Relaxed structures: MgHgZnS3

In MgHgZnS3, one Hg atom in 6 (site 2 of 2) was replaced by Ag or Sb. All runs used one cell of 36 atoms, in which the atoms and the lattice relaxed.

MgHgZnS3 (P3m1), relaxed in vdW-DF2 (VASP):
{"group": "P3m1", "cell": {"a": 4.104, "c": 20.366}, "sites": [["Hg", "1a", 0, 0, 0.4892], ["Hg", "1b", "1/3", "2/3", 0.8336], ["Mg", "1a", 0, 0, 0.0121], ["Mg", "1c", "2/3", "1/3", 0.6671], ["S", "1a", 0, 0, 0.3594], ["S", "1a", 0, 0, 0.8908], ["S", "1b", "1/3", "2/3", 0.0504], ["S", "1b", "1/3", "2/3", 0.7039], ["S", "1c", "2/3", "1/3", 0.2055], ["S", "1c", "2/3", "1/3", 0.546], ["Zn", "1b", "1/3", "2/3", 0.1684], ["Zn", "1c", "2/3", "1/3", 0.3237]]}

MgHgZnS3 (P3m1), relaxed in r2SCAN0 (our DFT code):
{"group": "P3m1", "cell": {"a": 3.979, "c": 19.656}, "sites": [["Hg", "1a", 0, 0, 0.5111], ["Hg", "1b", "1/3", "2/3", 0.1661], ["Mg", "1a", 0, 0, 0.9891], ["Mg", "1c", "2/3", "1/3", 0.3344], ["S", "1a", 0, 0, 0.1131], ["S", "1a", 0, 0, 0.6392], ["S", "1b", "1/3", "2/3", 0.2941], ["S", "1b", "1/3", "2/3", 0.9479], ["S", "1c", "2/3", "1/3", 0.4582], ["S", "1c", "2/3", "1/3", 0.7932], ["Zn", "1b", "1/3", "2/3", 0.8293], ["Zn", "1c", "2/3", "1/3", 0.6745]]}

MgHgZnS3 (P3m1), relaxed in HSE06 (our DFT code):
{"group": "P3m1", "cell": {"a": 4.003, "c": 19.72}, "sites": [["Hg", "1a", 0, 0, 0.4897], ["Hg", "1b", "1/3", "2/3", 0.8342], ["Mg", "1a", 0, 0, 0.0106], ["Mg", "1c", "2/3", "1/3", 0.6659], ["S", "1a", 0, 0, 0.3612], ["S", "1a", 0, 0, 0.8865], ["S", "1b", "1/3", "2/3", 0.0514], ["S", "1b", "1/3", "2/3", 0.7059], ["S", "1c", "2/3", "1/3", 0.2066], ["S", "1c", "2/3", "1/3", 0.542], ["Zn", "1b", "1/3", "2/3", 0.1704], ["Zn", "1c", "2/3", "1/3", 0.3257]]}

Ag substituting for Hg (site 2 of 2) in MgHgZnS3 (P3m1), 1 in 6, spin-polarized, relaxed in r2SCAN (our DFT code):
{"group": "P31m", "cell": {"a": 6.873, "c": 19.773}, "sites": [["Ag", "1a", 0, 0, 0.4892], ["Hg", "2b", "1/3", "2/3", 0.4876], ["Hg", "3c", 0, 0.3334, 0.833], ["Mg", "1a", 0, 0, 0.0121], ["Mg", "2b", "1/3", "2/3", 0.0123], ["Mg", "3c", 0, 0.6663, 0.6642], ["S", "1a", 0, 0, 0.3615], ["S", "1a", 0, 0, 0.888], ["S", "2b", "1/3", "2/3", 0.3601], ["S", "2b", "1/3", "2/3", 0.8881], ["S", "3c", 0, 0.3332, 0.7056], ["S", "3c", 0, 0.3332, 0.0532], ["S", "3c", 0, 0.6661, 0.207], ["S", "3c", 0, 0.6722, 0.5408], ["Zn", "3c", 0, 0.3329, 0.1716], ["Zn", "3c", 0, 0.6726, 0.3256]]}

Ag substituting for Hg (site 2 of 2) in MgHgZnS3 (P3m1), 1 in 6, spin-polarized, relaxed in PBEsol (our DFT code):
{"group": "P31m", "cell": {"a": 6.838, "c": 19.624}, "sites": [["Ag", "1a", 0, 0, 0.5114], ["Hg", "2b", "1/3", "2/3", 0.5116], ["Hg", "3c", 0, 0.6666, 0.1671], ["Mg", "1a", 0, 0, 0.988], ["Mg", "2b", "1/3", "2/3", 0.9879], ["Mg", "3c", 0, 0.3335, 0.3366], ["S", "1a", 0, 0, 0.1131], ["S", "1a", 0, 0, 0.6379], ["S", "2b", "1/3", "2/3", 0.113], ["S", "2b", "1/3", "2/3", 0.6395], ["S", "3c", 0, 0.3257, 0.4608], ["S", "3c", 0, 0.3339, 0.7925], ["S", "3c", 0, 0.6667, 0.2943], ["S", "3c", 0, 0.6668, 0.9462], ["Zn", "3c", 0, 0.3279, 0.6737], ["Zn", "3c", 0, 0.6671, 0.8275]]}

Ag substituting for Hg (site 2 of 2) in MgHgZnS3 (P3m1), 1 in 6, spin-polarized, relaxed in vdW-DF2 (VASP):
{"group": "P31m", "cell": {"a": 7.072, "c": 20.407}, "sites": [["Ag", "1a", 0, 0, 0.5112], ["Hg", "2b", "1/3", "2/3", 0.5114], ["Hg", "3c", 0, 0.6666, 0.1672], ["Mg", "1a", 0, 0, 0.9874], ["Mg", "2b", "1/3", "2/3", 0.9874], ["Mg", "3c", 0, 0.3335, 0.3341], ["S", "1a", 0, 0, 0.1091], ["S", "1a", 0, 0, 0.6386], ["S", "2b", "1/3", "2/3", 0.109], ["S", "2b", "1/3", "2/3", 0.6401], ["S", "3c", 0, 0.3253, 0.455], ["S", "3c", 0, 0.3338, 0.7942], ["S", "3c", 0, 0.6666, 0.2962], ["S", "3c", 0, 0.6667, 0.9494], ["Zn", "3c", 0, 0.3265, 0.6756], ["Zn", "3c", 0, 0.6668, 0.8309]]}

Ag substituting for Hg (site 2 of 2) in MgHgZnS3 (P3m1), 1 in 6, spin-polarized, relaxed in r2SCAN+D3(BJ) (our DFT code):
{"group": "P31m", "cell": {"a": 6.832, "c": 19.689}, "sites": [["Ag", "1a", 0, 0, 0.4885], ["Hg", "2b", "1/3", "2/3", 0.4875], ["Hg", "3c", 0, 0.3334, 0.8327], ["Mg", "1a", 0, 0, 0.0122], ["Mg", "2b", "1/3", "2/3", 0.0123], ["Mg", "3c", 0, 0.6664, 0.6641], ["S", "1a", 0, 0, 0.3613], ["S", "1a", 0, 0, 0.8883], ["S", "2b", "1/3", "2/3", 0.36], ["S", "2b", "1/3", "2/3", 0.8884], ["S", "3c", 0, 0.3332, 0.7055], ["S", "3c", 0, 0.3332, 0.0534], ["S", "3c", 0, 0.666, 0.2071], ["S", "3c", 0, 0.6726, 0.5409], ["Zn", "3c", 0, 0.3328, 0.1718], ["Zn", "3c", 0, 0.6723, 0.3256]]}

Sb substituting for Hg (site 2 of 2) in MgHgZnS3 (P3m1), 1 in 6, spin-polarized, relaxed in r2SCAN (our DFT code):
{"group": "P31m", "cell": {"a": 6.867, "c": 20.391}, "sites": [["Hg", "2b", "1/3", "2/3", 0.5219], ["Hg", "3c", 0, 0.6657, 0.1618], ["Mg", "1a", 0, 0, 0.9894], ["Mg", "2b", "1/3", "2/3", 0.9884], ["Mg", "3c", 0, 0.3315, 0.3251], ["S", "1a", 0, 0, 0.1098], ["S", "1a", 0, 0, 0.6549], ["S", "2b", "1/3", "2/3", 0.1089], ["S", "2b", "1/3", "2/3", 0.6484], ["S", "3c", 0, 0.327, 0.4466], ["S", "3c", 0, 0.3363, 0.7997], ["S", "3c", 0, 0.6652, 0.2866], ["S", "3c", 0, 0.6675, 0.949], ["Sb", "1a", 0, 0, 0.4984], ["Zn", "3c", 0, 0.3273, 0.6848], ["Zn", "3c", 0, 0.6685, 0.834]]}

Sb substituting for Hg (site 2 of 2) in MgHgZnS3 (P3m1), 1 in 6, spin-polarized, relaxed in PBEsol (our DFT code):
{"group": "P31m", "cell": {"a": 6.856, "c": 20.086}, "sites": [["Hg", "2b", "1/3", "2/3", 0.4811], ["Hg", "3c", 0, 0.334, 0.8378], ["Mg", "1a", 0, 0, 0.0105], ["Mg", "2b", "1/3", "2/3", 0.0114], ["Mg", "3c", 0, 0.6683, 0.6731], ["S", "1a", 0, 0, 0.3464], ["S", "1a", 0, 0, 0.8886], ["S", "2b", "1/3", "2/3", 0.3548], ["S", "2b", "1/3", "2/3", 0.8893], ["S", "3c", 0, 0.3324, 0.052], ["S", "3c", 0, 0.3345, 0.7118], ["S", "3c", 0, 0.6638, 0.2021], ["S", "3c", 0, 0.6672, 0.5491], ["Sb", "1a", 0, 0, 0.4965], ["Zn", "3c", 0, 0.3314, 0.1678], ["Zn", "3c", 0, 0.6694, 0.3178]]}

Sb substituting for Hg (site 2 of 2) in MgHgZnS3 (P3m1), 1 in 6, spin-polarized, relaxed in vdW-DF2 (VASP):
{"group": "P31m", "cell": {"a": 7.067, "c": 21.026}, "sites": [["Hg", "2b", "1/3", "2/3", 0.4786], ["Hg", "3c", 0, 0.334, 0.8379], ["Mg", "1a", 0, 0, 0.0111], ["Mg", "2b", "1/3", "2/3", 0.0117], ["Mg", "3c", 0, 0.6681, 0.6761], ["S", "1a", 0, 0, 0.3486], ["S", "1a", 0, 0, 0.893], ["S", "2b", "1/3", "2/3", 0.3504], ["S", "2b", "1/3", "2/3", 0.8936], ["S", "3c", 0, 0.3329, 0.0485], ["S", "3c", 0, 0.3345, 0.7112], ["S", "3c", 0, 0.6649, 0.1993], ["S", "3c", 0, 0.6747, 0.557], ["Sb", "1a", 0, 0, 0.5048], ["Zn", "3c", 0, 0.3323, 0.1636], ["Zn", "3c", 0, 0.6762, 0.3143]]}

Sb substituting for Hg (site 2 of 2) in MgHgZnS3 (P3m1), 1 in 6, spin-polarized, relaxed in r2SCAN+D3(BJ) (our DFT code):
{"group": "P31m", "cell": {"a": 6.825, "c": 20.297}, "sites": [["Hg", "2b", "1/3", "2/3", 0.5219], ["Hg", "3c", 0, 0.6657, 0.1621], ["Mg", "1a", 0, 0, 0.9894], ["Mg", "2b", "1/3", "2/3", 0.9883], ["Mg", "3c", 0, 0.3315, 0.3254], ["S", "1a", 0, 0, 0.1096], ["S", "1a", 0, 0, 0.6544], ["S", "2b", "1/3", "2/3", 0.1086], ["S", "2b", "1/3", "2/3", 0.6483], ["S", "3c", 0, 0.3281, 0.4468], ["S", "3c", 0, 0.3362, 0.7995], ["S", "3c", 0, 0.6652, 0.2867], ["S", "3c", 0, 0.6676, 0.9487], ["Sb", "1a", 0, 0, 0.4991], ["Zn", "3c", 0, 0.3278, 0.6846], ["Zn", "3c", 0, 0.6687, 0.8338]]}
